Crystal record: Cd4ZrTiO8 (P2221)

This crystal was derived from Zn2TiO4 (P4322) by replacing Zn by Cd, then replacing 50% of the Ti by Zr in an ordered pattern.

We optimised the atoms and lattice with plane-wave r2SCAN in VASP, keeping the symmetry. We then ran the hybrid HSE06 (VASP) on the result. For comparison we relaxed it with PBEsol (VASP).

Computing times, on virtual CPUs of a shared Intel Xeon server
Method | k-points | One run
r2SCAN (VASP) | 3×3×3 | 4.4 min on 6 CPUs
PBEsol (VASP) | 3×3×3 | 5.6 min on 2 CPUs
HLE17 (VASP) | 3×3×3 | 34 min on 4 CPUs
HSE06 (VASP) | 2×2×2 | 27 min on 16 CPUs
One run is the wall time to compute the 28-atom cell from scratch, at fixed geometry with those k-points, plus any analysis of its bands, orbitals and charges, which differs between methods.

Optical values are for the mean permittivity over polarisations, from direct transitions, broadened by 0.1 eV or more, and lack excitons, local fields and phonons. They have a k-mesh of their own (4×4×4), which can leave them a few per cent off. For HSE06 they come from the transitions of r2SCAN, all moved by the difference between the direct gaps, which can jump by a few tenths of an eV where that gap changes its k-point or its bands. The onset of absorption is not the band gap. In tests on known crystals, it was typically 23% too low in PBEsol and 8% too low in r2SCAN, but 9% too high with the hybrid HSE06.

data_Cd4ZrTiO8
_symmetry_space_group_name_H-M 'P2221'
_symmetry_Int_Tables_number 17
_cell_length_a 6.549
_cell_length_b 6.557
_cell_length_c 8.972
_cell_angle_alpha 90
_cell_angle_beta 90
_cell_angle_gamma 90
loop_
_atom_site_label
_atom_site_fract_x
_atom_site_fract_y
_atom_site_fract_z
O1 0.0468 0.285 0.0065
O2 0.2706 0.0386 0.741
O3 0.2712 0.5143 0.2202
O4 0.4756 0.7165 0.0164
Zr1 0.5 0.7447 0.25
Ti1 0.2458 0.5 0
Cd1 0 0.7447 0.25
Cd2 0.2504 0 0
Cd3 0.2482 0.2538 0.3748

Band gap (eV): r2SCAN gives 2.31, HSE06 gives 3.33, PBEsol gives 1.80
Formation energy (eV/atom): r2SCAN gives −2.232, PBEsol gives −2.027
Volume per atom (Å³): r2SCAN gives 13.76, PBEsol gives 13.59
Onset of strong absorption (10 per μm), in eV: r2SCAN gives 3.37, HSE06 gives 4.28, PBEsol gives 2.92

In r2SCAN the gap is direct; the valence edge is mainly O p; the conduction edge is mainly Cd s and O s. mBJ in the program VASP has no result, as it failed a test of convergence.

At 0 K, the machine-learned potential MACE-MPA-0 finds no imaginary vibration at the zone centre. Its r2SCAN energy of mixing from Cd2TiO4 and Cd2ZrO4 in the P4322 structure is +4 meV/atom.